Relaxed structures: NbN

Biaxial strain was applied to NbN in the (11-20) plane. Positive strain is tensile. The atoms and the rest of the lattice relaxed, so that the only stress is the imposed one.

NbN (P-6m2), -0.75% biaxial strain in the (11-20) plane, relaxed in PBE (VASP):
{"group": "Amm2", "cell": {"a": 2.859, "b": 2.972, "c": 5.088}, "sites": [["N", "2a", 0, 0, 0.3331], ["Nb", "2b", 0.5, 0, 0.6669]]}

NbN (P-6m2), +0.75% biaxial strain in the (11-20) plane, relaxed in PBE (VASP):
{"group": "Amm2", "cell": {"a": 2.903, "b": 2.947, "c": 5.165}, "sites": [["N", "2a", 0, 0, 0.6665], ["Nb", "2b", 0.5, 0, 0.3335]]}

NbN (P-6m2), +1.5% biaxial strain in the (11-20) plane, relaxed in PBE (VASP):
{"group": "Amm2", "cell": {"a": 2.924, "b": 2.936, "c": 5.203}, "sites": [["N", "2a", 0, 0, 0.6664], ["Nb", "2b", 0.5, 0, 0.3336]]}

NbN (P-6m2), +1.5% biaxial strain in the (11-20) plane, other dimensions held, relaxed in PBE (VASP):
{"group": "Amm2", "cell": {"a": 2.924, "b": 2.96, "c": 5.203}, "sites": [["N", "2a", 0, 0, 0.6665], ["Nb", "2b", 0.5, 0, 0.3335]]}
